Relaxed structures: Si8C7Ge

One point defect at a time was put into Si8C7Ge: C vacancy (site 5 of 5); Si vacancy (site 3 of 6). The perfect cell has 64 atoms. Its lattice was held, and the atoms relaxed.

Si8C7Ge (Pmm2), relaxed in r2SCAN+SOC:
{"group": "Pmm2", "cell": {"a": 3.139, "b": 6.399, "c": 9.055}, "sites": [["C", "1c", 0.5, 0, 0.9997], ["C", "1d", 0.5, 0.5, 0.498], ["C", "1d", 0.5, 0.5, 0.9995], ["C", "2g", 0, 0.2612, 0.2358], ["C", "2g", 0, 0.2627, 0.7635], ["Ge", "1c", 0.5, 0, 0.4955], ["Si", "1a", 0, 0, 0.1229], ["Si", "1a", 0, 0, 0.6733], ["Si", "1b", 0, 0.5, 0.1141], ["Si", "1b", 0, 0.5, 0.6253], ["Si", "2h", 0.5, 0.2573, 0.8823], ["Si", "2h", 0.5, 0.282, 0.3542]]}

A neutral C vacancy (site 5 of 5) in Si8C7Ge (Pmm2), 64-atom cell, relaxed in r2SCAN:
63
Lattice="-6.2797 -6.4004 0 -6.2797 6.4004 0 6.2797 0 -9.056" pbc="T T T"
C -3.092 3.232 -9.042
C 3.095 3.171 -9.042
Si -0.193 -4.769 -8.147
Si 0.197 -1.628 -8.147
Si -3.125 -1.656 -8.015
Si 3.181 -1.628 -7.974
Si 3.102 1.631 -7.974
Si -3.151 1.659 -8.015
Si -0.003 1.663 -8.001
Si 0.006 4.741 -8.001
C -1.481 -1.735 -7.029
C -4.795 1.738 -7.029
C -1.621 -4.743 -6.893
C -4.703 -1.673 -6.932
C 1.624 -1.655 -6.893
C -1.574 1.676 -6.932
C 1.55 1.677 -6.897
C -1.547 4.727 -6.897
Si -4.776 0.043 -6.172
Si -1.501 -0.04 -6.172
Si -7.863 0 -6.066
Si 1.586 0.003 -6.066
Si -4.713 -3.191 -5.664
Si -1.557 -3.214 -5.695
Si -4.72 3.217 -5.695
Si -1.564 3.194 -5.664
Ge -3.138 0.001 -4.609
C -6.278 -3.199 -4.504
C -3.14 -3.2 -4.526
C 0.002 -3.199 -4.536
Ge -6.276 -0.007 -4.481
Ge 0 0.009 -4.481
C -3.136 3.203 -4.526
Ge -9.418 0.001 -4.41
Si -3.132 -1.777 -3.264
Si -3.144 1.78 -3.264
Si -3.175 -4.556 -3.16
Si -6.267 -1.814 -3.189
Si 0.012 -1.809 -3.226
Si -6.289 1.812 -3.226
Si -0.01 1.817 -3.189
Si -3.102 4.559 -3.16
C -1.574 -1.687 -2.176
C -4.676 -1.609 -2.181
C -1.601 1.612 -2.181
C -4.703 1.69 -2.176
C -7.855 1.667 -2.138
C -4.702 4.736 -2.138
C -4.77 -4.638 -2.039
C -7.786 -1.759 -2.039
Si -4.691 0.043 -1.151
Si -1.586 -0.04 -1.151
Si -10.999 0.014 -1.105
Si -7.837 -0.011 -1.105
Si -7.838 3.2 -1.05
Si -4.718 3.203 -1.05
Si -7.849 -3.402 -0.916
Si -4.707 -2.996 -0.916
C -9.418 0.001 -0.006
C -3.138 0.001 -0.006
C -6.249 0.058 -0.03
C -6.278 3.202 -0.011
C -6.307 6.345 -0.03

A neutral C vacancy (site 5 of 5) in Si8C7Ge (Pmm2), 64-atom cell, relaxed in PBEsol:
63
Lattice="-6.2298 -6.4074 0 -6.2298 6.4074 0 6.2298 0 -9.0784" pbc="T T T"
C -3.077 3.234 -9.065
C 3.08 3.177 -9.065
Si -0.183 -4.772 -8.172
Si 0.186 -1.632 -8.172
Si -3.099 -1.657 -8.036
Si 3.152 -1.632 -7.999
Si 3.081 1.635 -7.999
Si -3.127 1.66 -8.036
Si -0.004 1.667 -8.024
Si 0.007 4.743 -8.024
C -1.465 -1.746 -7.047
C -4.761 1.749 -7.047
C -1.604 -4.74 -6.91
C -4.664 -1.68 -6.945
C 1.607 -1.665 -6.91
C -1.563 1.683 -6.945
C 1.538 1.687 -6.913
C -1.535 4.723 -6.913
Si -4.748 0.046 -6.208
Si -1.478 -0.043 -6.208
Si -7.804 0 -6.104
Si 1.578 0.003 -6.104
Si -4.675 -3.193 -5.678
Si -1.545 -3.217 -5.708
Si -4.682 3.22 -5.708
Si -1.551 3.196 -5.678
Ge -3.113 0.001 -4.622
C -6.228 -3.202 -4.516
C -3.115 -3.204 -4.537
C 0.002 -3.202 -4.547
Ge -6.232 -0.006 -4.484
Ge 0.005 0.009 -4.484
C -3.112 3.207 -4.537
Ge -9.343 0.001 -4.409
Si -3.108 -1.783 -3.27
Si -3.119 1.786 -3.27
Si -3.156 -4.551 -3.161
Si -6.218 -1.824 -3.195
Si 0.015 -1.82 -3.229
Si -6.242 1.823 -3.229
Si -0.009 1.827 -3.195
Si -3.07 4.554 -3.161
C -1.561 -1.687 -2.178
C -4.64 -1.611 -2.182
C -1.587 1.614 -2.182
C -4.666 1.69 -2.178
C -7.795 1.667 -2.14
C -4.661 4.744 -2.14
C -4.736 -4.642 -2.036
C -7.721 -1.763 -2.036
Si -4.655 0.042 -1.154
Si -1.572 -0.039 -1.154
Si -10.91 0.014 -1.111
Si -7.776 -0.011 -1.111
Si -7.78 3.204 -1.054
Si -4.677 3.207 -1.054
Si -7.763 -3.403 -0.914
Si -4.693 -3.002 -0.914
C -9.343 0.001 -0.001
C -3.113 0.001 -0.002
C -6.202 0.061 -0.025
C -6.228 3.205 -0.011
C -6.254 6.35 -0.025

A neutral C vacancy (site 5 of 5) in Si8C7Ge (Pmm2), 64-atom cell, relaxed in r2SCAN+SOC:
63
Lattice="-6.2784 -6.3986 0 -6.2784 6.3986 0 6.2784 0 -9.055" pbc="T T T"
C -3.091 3.231 -9.041
C 3.094 3.17 -9.041
Si -0.193 -4.767 -8.147
Si 0.196 -1.629 -8.147
Si -3.125 -1.656 -8.014
Si 3.18 -1.628 -7.973
Si 3.101 1.631 -7.973
Si -3.151 1.659 -8.014
Si -0.003 1.662 -8
Si 0.006 4.74 -8
C -1.481 -1.735 -7.028
C -4.794 1.738 -7.028
C -1.621 -4.742 -6.892
C -4.702 -1.672 -6.931
C 1.624 -1.654 -6.892
C -1.573 1.675 -6.931
C 1.549 1.676 -6.896
C -1.546 4.726 -6.896
Si -4.774 0.043 -6.171
Si -1.501 -0.04 -6.171
Si -7.861 0 -6.064
Si 1.585 0.003 -6.064
Si -4.712 -3.19 -5.663
Si -1.557 -3.213 -5.694
Si -4.718 3.216 -5.694
Si -1.563 3.193 -5.663
Ge -3.138 0.001 -4.608
C -6.277 -3.198 -4.503
C -3.14 -3.199 -4.525
C 0.002 -3.198 -4.535
Ge -6.273 -0.007 -4.481
Ge -0.002 0.01 -4.481
C -3.136 3.202 -4.525
Ge -9.416 0.001 -4.411
Si -3.132 -1.777 -3.264
Si -3.144 1.78 -3.264
Si -3.174 -4.555 -3.16
Si -6.265 -1.814 -3.189
Si 0.012 -1.809 -3.226
Si -6.287 1.812 -3.226
Si -0.01 1.817 -3.189
Si -3.101 4.558 -3.16
C -1.573 -1.687 -2.176
C -4.675 -1.609 -2.181
C -1.601 1.612 -2.181
C -4.702 1.69 -2.176
C -7.853 1.666 -2.138
C -4.701 4.735 -2.138
C -4.769 -4.637 -2.039
C -7.784 -1.759 -2.039
Si -4.69 0.043 -1.151
Si -1.585 -0.04 -1.151
Si -10.997 0.014 -1.104
Si -7.835 -0.011 -1.104
Si -7.836 3.199 -1.049
Si -4.717 3.202 -1.049
Si -7.848 -3.4 -0.915
Si -4.706 -2.995 -0.915
C -9.416 0.001 -0.006
C -3.138 0.001 -0.007
C -6.248 0.058 -0.03
C -6.277 3.201 -0.011
C -6.306 6.344 -0.03

A neutral Si vacancy (site 3 of 6) in Si8C7Ge (Pmm2), 64-atom cell, relaxed in r2SCAN:
{"group": "Fmm2", "cell": {"a": 12.559, "b": 12.801, "c": 18.112}, "sites": [["C", "8c", 0, 0.1266, 0.5071], ["C", "8c", 0, 0.1308, 0.2432], ["C", "8c", 0, 0.1311, 0.7435], ["C", "8c", 0, 0.1502, 0.9995], ["C", "8d", 0.1235, 0, 0.6253], ["C", "8d", 0.1388, 0, 0.1335], ["C", "16e", 0.1249, 0.25, 0.6253], ["C", "16e", 0.1263, 0.2482, 0.3748], ["C", "16e", 0.2487, 0.1325, 0.7438], ["C", "16e", 0.2497, 0.1309, 0.0073], ["Ge", "8d", 0.125, 0, 0.8796], ["Ge", "8d", 0.1277, 0, 0.3774], ["Si", "4a", 0, 0, 0.2872], ["Si", "4a", 0, 0, 0.5644], ["Si", "4a", 0, 0, 0.7879], ["Si", "8b", 0.25, 0.25, 0.0684], ["Si", "8b", 0.25, 0.25, 0.3123], ["Si", "8c", 0, 0.2488, 0.3127], ["Si", "8c", 0, 0.2492, 0.5677], ["Si", "8d", 0.2475, 0, 0.0657], ["Si", "8d", 0.2484, 0, 0.7856], ["Si", "16e", 0.1232, 0.1438, 0.9487], ["Si", "16e", 0.1248, 0.1261, 0.182], ["Si", "16e", 0.125, 0.1413, 0.4485], ["Si", "16e", 0.1251, 0.129, 0.6831]]}

A neutral Si vacancy (site 3 of 6) in Si8C7Ge (Pmm2), 64-atom cell, relaxed in PBEsol:
{"group": "Fmm2", "cell": {"a": 12.46, "b": 12.815, "c": 18.157}, "sites": [["C", "8c", 0, 0.1264, 0.5073], ["C", "8c", 0, 0.1314, 0.7438], ["C", "8c", 0, 0.1318, 0.2437], ["C", "8c", 0, 0.1494, 0.9996], ["C", "8d", 0.1238, 0, 0.6256], ["C", "8d", 0.1378, 0, 0.1345], ["C", "16e", 0.1246, 0.2498, 0.6253], ["C", "16e", 0.1264, 0.2483, 0.3748], ["C", "16e", 0.249, 0.1337, 0.7435], ["C", "16e", 0.2496, 0.1308, 0.0077], ["Ge", "8d", 0.1281, 0, 0.3779], ["Ge", "8d", 0.1281, 0, 0.8791], ["Si", "4a", 0, 0, 0.2863], ["Si", "4a", 0, 0, 0.5644], ["Si", "4a", 0, 0, 0.7879], ["Si", "8b", 0.25, 0.25, 0.0685], ["Si", "8b", 0.25, 0.25, 0.3122], ["Si", "8c", 0, 0.2491, 0.3129], ["Si", "8c", 0, 0.2492, 0.5674], ["Si", "8d", 0.247, 0, 0.0657], ["Si", "8d", 0.2495, 0, 0.283], ["Si", "16e", 0.1237, 0.1441, 0.9485], ["Si", "16e", 0.1245, 0.1268, 0.1822], ["Si", "16e", 0.125, 0.1422, 0.4488], ["Si", "16e", 0.125, 0.129, 0.683]]}

A neutral Si vacancy (site 3 of 6) in Si8C7Ge (Pmm2), 64-atom cell, relaxed in r2SCAN+SOC:
{"group": "Fmm2", "cell": {"a": 12.557, "b": 12.797, "c": 18.11}, "sites": [["C", "8c", 0, 0.1266, 0.5071], ["C", "8c", 0, 0.1308, 0.2432], ["C", "8c", 0, 0.1312, 0.7435], ["C", "8c", 0, 0.1502, 0.9996], ["C", "8d", 0.1235, 0, 0.6253], ["C", "8d", 0.1388, 0, 0.1335], ["C", "16e", 0.1249, 0.25, 0.6253], ["C", "16e", 0.1263, 0.2482, 0.3748], ["C", "16e", 0.2486, 0.1324, 0.7438], ["C", "16e", 0.2497, 0.1309, 0.0073], ["Ge", "8d", 0.1247, 0, 0.8797], ["Ge", "8d", 0.1279, 0, 0.3774], ["Si", "4a", 0, 0, 0.2874], ["Si", "4a", 0, 0, 0.5644], ["Si", "4a", 0, 0, 0.7878], ["Si", "8b", 0.25, 0.25, 0.0684], ["Si", "8b", 0.25, 0.25, 0.3123], ["Si", "8c", 0, 0.2487, 0.3127], ["Si", "8c", 0, 0.2491, 0.5677], ["Si", "8d", 0.2475, 0, 0.0656], ["Si", "8d", 0.2482, 0, 0.7857], ["Si", "16e", 0.1232, 0.1438, 0.9487], ["Si", "16e", 0.1248, 0.1261, 0.1821], ["Si", "16e", 0.125, 0.1413, 0.4485], ["Si", "16e", 0.1251, 0.129, 0.6831]]}
